Computed properties of Cd6MgTe7 (R3m)

Cd6MgTe7 was modelled from Cd6HgTe7 (R3m; itself made from CdTe by substitution) by replacing Hg by Mg.

r2SCAN: meta-GGA DFT (our DFT code), gave the structure
HSE06: hybrid DFT (our DFT code), at the r2SCAN geometry

Computing times, on virtual CPUs of a shared AMD EPYC server
Method | k-points | One run
r2SCAN (our DFT code) | 6×6×6 | 3.3 min on 2 CPUs
SCAN (VASP) | 6×6×6 | not given
HSE06 (our DFT code) | 3×3×3 | 70 s on 4 CPUs
One run is the wall time to compute the 14-atom cell from scratch, at fixed geometry with those k-points, plus any analysis of its bands, orbitals and charges, which differs between methods.

Spin-orbit coupling is left out of the properties listed below, though the crystal holds Te. For the thermal conductivity, force constants were fitted to randomly displaced supercells, with k-meshes of their own, for the phonons' Boltzmann equation with three-phonon, four-phonon and isotope scattering. The crystal is perfect, ordered and at its 0 K volume, and conduction and scattering by electrons are left out. With r2SCAN or PBEsol, half of about 90 measured crystals came within a fifth and nine in ten within a factor of 2, not counting the softest and most anharmonic, for which no value is given. Where no program gave Born charges under r2SCAN, PBEsol's were used, which in eleven tests changed a value by up to 4%. A random alloy can conduct several times less than an ordered one, and tens of times less if its masses differ widely. A learned potential lacks long-range dipole forces, and is typically 10 to 25% from DFT.

The crystal is trigonal (R3m). Its primitive cell in POSCAR format:
Cd6MgTe7
1.0
-2.3152 4.01 0
2.3152 4.01 0
2.3152 -1.3367 -26.4285
Cd Te Mg
6 7 1
Direct
0.4277 0.2861 0.1416
0.8566 0.5717 0.2849
0.2855 0.8572 0.4283
0.7145 0.1428 0.5717
0.1434 0.4283 0.7151
0.5725 0.7137 0.8588
0.0702 0.9649 0.1052
0.4993 0.2504 0.2489
0.9282 0.5359 0.3923
0.3572 0.8214 0.5357
0.7861 0.1069 0.6792
0.215 0.3925 0.8226
0.6442 0.6779 0.9664
0.9995 0.0002 0.9993

Method | Band gap (eV) | Formation energy (eV/atom) | Volume per atom (Å³) | Mean lattice thermal conductivity at 300 K (W/(m K))
r2SCAN | 1.31 | −0.637 | 35.05 | 4.50
HSE06 | 1.68 | n/a | n/a | n/a

In r2SCAN the gap is direct; the valence edge is mainly Te p; the conduction edge is mainly Cd s and Te s. SOGGA11 in the program VASP disagrees on the volume per atom, giving 38.24 Å³. PBEsol in our DFT code disagrees on the band gap, giving 0.79 eV. The hybrid DD-RSH-CAM in the program VASP has no result, as it needs a permittivity, and no sound one was reached.

The measured band gap is 1.74 eV at 300 K (Kreilkamp et al., 2015; on samples of about this composition whose sites are disordered), while HSE06 gives 1.68 eV.

At 0 K, r2SCAN finds no imaginary vibration at the zone centre.